Relaxed structures: RuIr2NiAl4

In RuIr2NiAl4, one Ir atom in 8 (14-fold site) was replaced by Cu, Ag or Pt. All runs used one cell of 32 atoms, in which the atoms and the lattice relaxed.

RuIr2NiAl4 (P4mm), relaxed in r2SCAN+SOC:
{"group": "P4mm", "cell": {"a": 2.981, "c": 11.664}, "sites": [["Al", "1a", 0, 0, 0.2509], ["Al", "1a", 0, 0, 0.5106], ["Al", "1a", 0, 0, 0.7481], ["Al", "1a", 0, 0, 0.9903], ["Ir", "1b", 0.5, 0.5, 0.1254], ["Ir", "1b", 0.5, 0.5, 0.383], ["Ni", "1b", 0.5, 0.5, 0.6246], ["Ru", "1b", 0.5, 0.5, 0.8672]]}

RuIr2NiAl4 (P4mm), relaxed in HSE06:
{"group": "P4mm", "cell": {"a": 2.976, "c": 11.632}, "sites": [["Al", "1b", 0.5, 0.5, 0.2501], ["Al", "1b", 0.5, 0.5, 0.51], ["Al", "1b", 0.5, 0.5, 0.7502], ["Al", "1b", 0.5, 0.5, 0.9897], ["Ir", "1a", 0, 0, 0.1255], ["Ir", "1a", 0, 0, 0.383], ["Ni", "1a", 0, 0, 0.6243], ["Ru", "1a", 0, 0, 0.8672]]}

RuIr2NiAl4 (P4mm), relaxed in HSE03:
{"group": "P4mm", "cell": {"a": 2.978, "c": 11.638}, "sites": [["Al", "1b", 0.5, 0.5, 0.2502], ["Al", "1b", 0.5, 0.5, 0.5101], ["Al", "1b", 0.5, 0.5, 0.7499], ["Al", "1b", 0.5, 0.5, 0.9897], ["Ir", "1a", 0, 0, 0.1255], ["Ir", "1a", 0, 0, 0.383], ["Ni", "1a", 0, 0, 0.6243], ["Ru", "1a", 0, 0, 0.8672]]}

Cu substituting for Ir (14-fold site) in RuIr2NiAl4 (P4mm), 1 in 8, relaxed in r2SCAN:
{"group": "I4mm", "cell": {"a": 5.967, "c": 23.281}, "sites": [["Al", "8c", 0.2482, 0.2482, 0.4953], ["Al", "8c", 0.249, 0.249, 0.376], ["Al", "8c", 0.2498, 0.2498, 0.7547], ["Al", "8c", 0.25, 0.25, 0.6241], ["Cu", "2a", 0, 0, 0.5592], ["Ir", "2a", 0, 0, 0.0582], ["Ir", "2a", 0, 0, 0.1871], ["Ir", "2a", 0, 0, 0.6865], ["Ir", "4b", 0, 0.5, 0.0586], ["Ir", "4b", 0, 0.5, 0.1871], ["Ni", "2a", 0, 0, 0.4381], ["Ni", "2a", 0, 0, 0.9378], ["Ni", "4b", 0, 0.5, 0.4381], ["Ru", "2a", 0, 0, 0.3158], ["Ru", "2a", 0, 0, 0.8168], ["Ru", "4b", 0, 0.5, 0.3164]]}

Cu substituting for Ir (14-fold site) in RuIr2NiAl4 (P4mm), 1 in 8, relaxed in PBEsol:
{"group": "I4mm", "cell": {"a": 5.957, "c": 23.267}, "sites": [["Al", "8c", 0.2478, 0.2478, 0.4952], ["Al", "8c", 0.249, 0.249, 0.3762], ["Al", "8c", 0.2497, 0.2497, 0.624], ["Al", "8c", 0.2498, 0.2498, 0.7546], ["Cu", "2a", 0, 0, 0.5594], ["Ir", "2a", 0, 0, 0.0582], ["Ir", "2a", 0, 0, 0.1871], ["Ir", "2a", 0, 0, 0.6867], ["Ir", "4b", 0, 0.5, 0.0587], ["Ir", "4b", 0, 0.5, 0.1871], ["Ni", "2a", 0, 0, 0.4379], ["Ni", "2a", 0, 0, 0.9378], ["Ni", "4b", 0, 0.5, 0.438], ["Ru", "2a", 0, 0, 0.3157], ["Ru", "2a", 0, 0, 0.8168], ["Ru", "4b", 0, 0.5, 0.3163]]}

Cu substituting for Ir (14-fold site) in RuIr2NiAl4 (P4mm), 1 in 8, relaxed in r2SCAN+SOC:
{"group": "I4mm", "cell": {"a": 5.966, "c": 23.282}, "sites": [["Al", "8c", 0.2481, 0.2481, 0.4952], ["Al", "8c", 0.2491, 0.2491, 0.376], ["Al", "8c", 0.2498, 0.2498, 0.7547], ["Al", "8c", 0.2498, 0.2498, 0.6241], ["Cu", "2a", 0, 0, 0.5593], ["Ir", "2a", 0, 0, 0.0582], ["Ir", "2a", 0, 0, 0.187], ["Ir", "2a", 0, 0, 0.6865], ["Ir", "4b", 0, 0.5, 0.0587], ["Ir", "4b", 0, 0.5, 0.187], ["Ni", "2a", 0, 0, 0.438], ["Ni", "2a", 0, 0, 0.9379], ["Ni", "4b", 0, 0.5, 0.4382], ["Ru", "2a", 0, 0, 0.3158], ["Ru", "2a", 0, 0, 0.8167], ["Ru", "4b", 0, 0.5, 0.3163]]}

Cu substituting for Ir (14-fold site) in RuIr2NiAl4 (P4mm), 1 in 8, relaxed in HSE06:
{"group": "I4mm", "cell": {"a": 5.964, "c": 23.188}, "sites": [["Al", "8c", 0.2492, 0.2492, 0.3749], ["Al", "8c", 0.2492, 0.2492, 0.4952], ["Al", "8c", 0.2493, 0.2493, 0.1247], ["Al", "8c", 0.2499, 0.2499, 0.7552], ["Cu", "2a", 0, 0, 0.5594], ["Ir", "2a", 0, 0, 0.0583], ["Ir", "2a", 0, 0, 0.1871], ["Ir", "2a", 0, 0, 0.6862], ["Ir", "4b", 0, 0.5, 0.0585], ["Ir", "4b", 0, 0.5, 0.1868], ["Ni", "2a", 0, 0, 0.4385], ["Ni", "2a", 0, 0, 0.9379], ["Ni", "4b", 0, 0.5, 0.4384], ["Ru", "2a", 0, 0, 0.3159], ["Ru", "2a", 0, 0, 0.8166], ["Ru", "4b", 0, 0.5, 0.3163]]}

Cu substituting for Ir (14-fold site) in RuIr2NiAl4 (P4mm), 1 in 8, relaxed in HSE03:
{"group": "I4mm", "cell": {"a": 5.968, "c": 23.207}, "sites": [["Al", "8c", 0.2491, 0.2491, 0.4952], ["Al", "8c", 0.2491, 0.2491, 0.375], ["Al", "8c", 0.2494, 0.2494, 0.1246], ["Al", "8c", 0.2498, 0.2498, 0.7551], ["Cu", "2a", 0, 0, 0.5594], ["Ir", "2a", 0, 0, 0.0583], ["Ir", "2a", 0, 0, 0.1871], ["Ir", "2a", 0, 0, 0.6863], ["Ir", "4b", 0, 0.5, 0.0586], ["Ir", "4b", 0, 0.5, 0.1869], ["Ni", "2a", 0, 0, 0.4384], ["Ni", "2a", 0, 0, 0.9379], ["Ni", "4b", 0, 0.5, 0.4384], ["Ru", "2a", 0, 0, 0.3158], ["Ru", "2a", 0, 0, 0.8167], ["Ru", "4b", 0, 0.5, 0.3163]]}

Ag substituting for Ir (14-fold site) in RuIr2NiAl4 (P4mm), 1 in 8, relaxed in r2SCAN:
{"group": "I4mm", "cell": {"a": 5.992, "c": 23.359}, "sites": [["Ag", "2a", 0, 0, 0.5588], ["Al", "8c", 0.2453, 0.2453, 0.9933], ["Al", "8c", 0.2456, 0.2456, 0.1259], ["Al", "8c", 0.2484, 0.2484, 0.3755], ["Al", "8c", 0.2489, 0.2489, 0.7554], ["Ir", "2a", 0, 0, 0.0587], ["Ir", "2a", 0, 0, 0.1884], ["Ir", "2a", 0, 0, 0.6868], ["Ir", "4b", 0, 0.5, 0.0586], ["Ir", "4b", 0, 0.5, 0.1875], ["Ni", "2a", 0, 0, 0.4378], ["Ni", "2a", 0, 0, 0.9365], ["Ni", "4b", 0, 0.5, 0.4378], ["Ru", "2a", 0, 0, 0.3157], ["Ru", "2a", 0, 0, 0.8168], ["Ru", "4b", 0, 0.5, 0.3163]]}

Ag substituting for Ir (14-fold site) in RuIr2NiAl4 (P4mm), 1 in 8, relaxed in PBEsol:
{"group": "I4mm", "cell": {"a": 5.98, "c": 23.342}, "sites": [["Ag", "2a", 0, 0, 0.5589], ["Al", "8c", 0.2459, 0.2459, 0.9934], ["Al", "8c", 0.2459, 0.2459, 0.1256], ["Al", "8c", 0.2483, 0.2483, 0.3757], ["Al", "8c", 0.2489, 0.2489, 0.7553], ["Ir", "2a", 0, 0, 0.0586], ["Ir", "2a", 0, 0, 0.1884], ["Ir", "2a", 0, 0, 0.687], ["Ir", "4b", 0, 0.5, 0.0587], ["Ir", "4b", 0, 0.5, 0.1876], ["Ni", "2a", 0, 0, 0.4376], ["Ni", "2a", 0, 0, 0.9365], ["Ni", "4b", 0, 0.5, 0.4377], ["Ru", "2a", 0, 0, 0.3155], ["Ru", "2a", 0, 0, 0.8169], ["Ru", "4b", 0, 0.5, 0.3163]]}

Ag substituting for Ir (14-fold site) in RuIr2NiAl4 (P4mm), 1 in 8, relaxed in r2SCAN+SOC:
{"group": "I4mm", "cell": {"a": 5.991, "c": 23.363}, "sites": [["Ag", "2a", 0, 0, 0.5588], ["Al", "8c", 0.2454, 0.2454, 0.9933], ["Al", "8c", 0.2457, 0.2457, 0.1258], ["Al", "8c", 0.2484, 0.2484, 0.3755], ["Al", "8c", 0.2489, 0.2489, 0.7554], ["Ir", "2a", 0, 0, 0.0587], ["Ir", "2a", 0, 0, 0.1883], ["Ir", "2a", 0, 0, 0.6869], ["Ir", "4b", 0, 0.5, 0.0587], ["Ir", "4b", 0, 0.5, 0.1875], ["Ni", "2a", 0, 0, 0.4377], ["Ni", "2a", 0, 0, 0.9365], ["Ni", "4b", 0, 0.5, 0.4379], ["Ru", "2a", 0, 0, 0.3156], ["Ru", "2a", 0, 0, 0.8168], ["Ru", "4b", 0, 0.5, 0.3163]]}

Ag substituting for Ir (14-fold site) in RuIr2NiAl4 (P4mm), 1 in 8, relaxed in HSE06:
{"group": "I4mm", "cell": {"a": 5.986, "c": 23.27}, "sites": [["Ag", "2a", 0, 0, 0.5589], ["Al", "8c", 0.2446, 0.2446, 0.9933], ["Al", "8c", 0.2454, 0.2454, 0.1263], ["Al", "8c", 0.2487, 0.2487, 0.3745], ["Al", "8c", 0.2492, 0.2492, 0.7558], ["Ir", "2a", 0, 0, 0.0588], ["Ir", "2a", 0, 0, 0.1883], ["Ir", "2a", 0, 0, 0.6866], ["Ir", "4b", 0, 0.5, 0.0585], ["Ir", "4b", 0, 0.5, 0.1873], ["Ni", "2a", 0, 0, 0.4381], ["Ni", "2a", 0, 0, 0.9368], ["Ni", "4b", 0, 0.5, 0.4383], ["Ru", "2a", 0, 0, 0.3158], ["Ru", "2a", 0, 0, 0.8165], ["Ru", "4b", 0, 0.5, 0.3163]]}

Ag substituting for Ir (14-fold site) in RuIr2NiAl4 (P4mm), 1 in 8, relaxed in HSE03:
{"group": "I4mm", "cell": {"a": 5.99, "c": 23.287}, "sites": [["Ag", "2a", 0, 0, 0.5588], ["Al", "8c", 0.2447, 0.2447, 0.9933], ["Al", "8c", 0.2454, 0.2454, 0.1262], ["Al", "8c", 0.2486, 0.2486, 0.3746], ["Al", "8c", 0.2491, 0.2491, 0.7558], ["Ir", "2a", 0, 0, 0.0588], ["Ir", "2a", 0, 0, 0.1883], ["Ir", "2a", 0, 0, 0.6867], ["Ir", "4b", 0, 0.5, 0.0586], ["Ir", "4b", 0, 0.5, 0.1873], ["Ni", "2a", 0, 0, 0.438], ["Ni", "2a", 0, 0, 0.9368], ["Ni", "4b", 0, 0.5, 0.4382], ["Ru", "2a", 0, 0, 0.3158], ["Ru", "2a", 0, 0, 0.8166], ["Ru", "4b", 0, 0.5, 0.3163]]}

Pt substituting for Ir (14-fold site) in RuIr2NiAl4 (P4mm), 1 in 8, relaxed in r2SCAN:
{"group": "I4mm", "cell": {"a": 5.979, "c": 23.305}, "sites": [["Al", "8c", 0.2479, 0.2479, 0.1251], ["Al", "8c", 0.2479, 0.2479, 0.9939], ["Al", "8c", 0.2494, 0.2494, 0.3758], ["Al", "8c", 0.2497, 0.2497, 0.7552], ["Ir", "2a", 0, 0, 0.0586], ["Ir", "2a", 0, 0, 0.1878], ["Ir", "2a", 0, 0, 0.6869], ["Ir", "4b", 0, 0.5, 0.0584], ["Ir", "4b", 0, 0.5, 0.1871], ["Ni", "2a", 0, 0, 0.4381], ["Ni", "2a", 0, 0, 0.9371], ["Ni", "4b", 0, 0.5, 0.438], ["Pt", "2a", 0, 0, 0.5587], ["Ru", "2a", 0, 0, 0.3162], ["Ru", "2a", 0, 0, 0.8164], ["Ru", "4b", 0, 0.5, 0.3164]]}

Pt substituting for Ir (14-fold site) in RuIr2NiAl4 (P4mm), 1 in 8, relaxed in PBEsol:
{"group": "I4mm", "cell": {"a": 5.97, "c": 23.277}, "sites": [["Al", "8c", 0.248, 0.248, 0.125], ["Al", "8c", 0.2481, 0.2481, 0.9939], ["Al", "8c", 0.2494, 0.2494, 0.376], ["Al", "8c", 0.2497, 0.2497, 0.7551], ["Ir", "2a", 0, 0, 0.0586], ["Ir", "2a", 0, 0, 0.1878], ["Ir", "2a", 0, 0, 0.6869], ["Ir", "4b", 0, 0.5, 0.0585], ["Ir", "4b", 0, 0.5, 0.1872], ["Ni", "2a", 0, 0, 0.4381], ["Ni", "2a", 0, 0, 0.9371], ["Ni", "4b", 0, 0.5, 0.438], ["Pt", "2a", 0, 0, 0.5588], ["Ru", "2a", 0, 0, 0.3162], ["Ru", "2a", 0, 0, 0.8164], ["Ru", "4b", 0, 0.5, 0.3164]]}

Pt substituting for Ir (14-fold site) in RuIr2NiAl4 (P4mm), 1 in 8, relaxed in r2SCAN+SOC:
{"group": "I4mm", "cell": {"a": 5.979, "c": 23.299}, "sites": [["Al", "8c", 0.2479, 0.2479, 0.994], ["Al", "8c", 0.248, 0.248, 0.1251], ["Al", "8c", 0.2494, 0.2494, 0.3758], ["Al", "8c", 0.2497, 0.2497, 0.7552], ["Ir", "2a", 0, 0, 0.0586], ["Ir", "2a", 0, 0, 0.1878], ["Ir", "2a", 0, 0, 0.6869], ["Ir", "4b", 0, 0.5, 0.0585], ["Ir", "4b", 0, 0.5, 0.1871], ["Ni", "2a", 0, 0, 0.4382], ["Ni", "2a", 0, 0, 0.9372], ["Ni", "4b", 0, 0.5, 0.4381], ["Pt", "2a", 0, 0, 0.5587], ["Ru", "2a", 0, 0, 0.3162], ["Ru", "2a", 0, 0, 0.8164], ["Ru", "4b", 0, 0.5, 0.3164]]}

Pt substituting for Ir (14-fold site) in RuIr2NiAl4 (P4mm), 1 in 8, relaxed in HSE06:
{"group": "I4mm", "cell": {"a": 5.969, "c": 23.236}, "sites": [["Al", "8c", 0.2477, 0.2477, 0.1255], ["Al", "8c", 0.2477, 0.2477, 0.994], ["Al", "8c", 0.2494, 0.2494, 0.3749], ["Al", "8c", 0.2498, 0.2498, 0.7556], ["Ir", "2a", 0, 0, 0.0585], ["Ir", "2a", 0, 0, 0.1877], ["Ir", "2a", 0, 0, 0.6867], ["Ir", "4b", 0, 0.5, 0.0584], ["Ir", "4b", 0, 0.5, 0.187], ["Ni", "2a", 0, 0, 0.4385], ["Ni", "2a", 0, 0, 0.9373], ["Ni", "4b", 0, 0.5, 0.4382], ["Pt", "2a", 0, 0, 0.5587], ["Ru", "2a", 0, 0, 0.3162], ["Ru", "2a", 0, 0, 0.8164], ["Ru", "4b", 0, 0.5, 0.3164]]}

Pt substituting for Ir (14-fold site) in RuIr2NiAl4 (P4mm), 1 in 8, relaxed in HSE03:
{"group": "I4mm", "cell": {"a": 5.973, "c": 23.249}, "sites": [["Al", "8c", 0.2477, 0.2477, 0.1254], ["Al", "8c", 0.2478, 0.2478, 0.994], ["Al", "8c", 0.2494, 0.2494, 0.375], ["Al", "8c", 0.2498, 0.2498, 0.7555], ["Ir", "2a", 0, 0, 0.0585], ["Ir", "2a", 0, 0, 0.1877], ["Ir", "2a", 0, 0, 0.6868], ["Ir", "4b", 0, 0.5, 0.0584], ["Ir", "4b", 0, 0.5, 0.187], ["Ni", "2a", 0, 0, 0.4384], ["Ni", "2a", 0, 0, 0.9373], ["Ni", "4b", 0, 0.5, 0.4382], ["Pt", "2a", 0, 0, 0.5588], ["Ru", "2a", 0, 0, 0.3162], ["Ru", "2a", 0, 0, 0.8164], ["Ru", "4b", 0, 0.5, 0.3164]]}
